Crystal record: Ta2SnS6 (P1)

Ta2SnS6 was built from Ta2CrS6 (C2/m) by replacing Cr by Sn, then rearranging the Sn and Ta atoms into a pattern of space group P1.

The DFT code relaxed the cell in rVV10, with the DFT code's soft PAW datasets, plane waves to 420 eV, Gaussian smearing of 0.1 eV. That geometry also served for the hybrid HSE06+D3(BJ).

Computing times, on virtual CPUs of a shared AMD EPYC server
Method | k-points | One run
rVV10 | 6×6×6 | 2.8 min on 2 CPUs
r2SCAN+D3(BJ) | 6×6×6 | 2.7 min on 2 CPUs
HSE06+D3(BJ) | 6×6×6 | 2.6 min on 16 CPUs
One run is the wall time to compute the 18-atom cell from scratch, at fixed geometry with those k-points, plus any analysis of its bands, orbitals and charges, which differs between methods.

The formation energy's elemental references include the S8 molecule. The k-mesh alone changes the proportions of a cell here by 1.4%, so axial ratios and single lattice constants are uncertain by about that much. The geometry comes from the rVV10 functional, which tends to make lattice constants too large, by up to about 3%. In rVV10 another ordering, of space group P1, lies 25 meV/atom lower.

The crystal is triclinic (P1). Its primitive cell in POSCAR format:
Ta2SnS6
1.0
0.0508 7.5922 0.1255
2.2198 -0.1049 -6.8871
-7.8868 -1.966 -0.9347
S Sn Ta
12 2 4
Direct
0.9289 0.8843 0.666
0.4415 0.9504 0.6608
0.0517 0.098 0.3664
0.5811 0.0749 0.3102
0.9115 0.4038 0.676
0.4126 0.4565 0.6682
0.0565 0.5903 0.3577
0.6162 0.5851 0.361
0.7622 0.2596 0.0211
0.2859 0.226 0.9644
0.2831 0.7431 0.9833
0.7245 0.7418 0.974
0.0183 0.9862 0.0185
0.3286 0.3495 0.3222
0.5012 0.0053 0.993
0.8275 0.3091 0.3234
0.129 0.6218 0.6678
0.6397 0.7143 0.6661

Property | Method and value
Band gap (eV) | rVV10 gives 0.21, HSE06+D3(BJ) gives 0.61
Formation energy (eV/atom) | rVV10 gives −0.904
Volume per atom (Å³) | rVV10 gives 23.71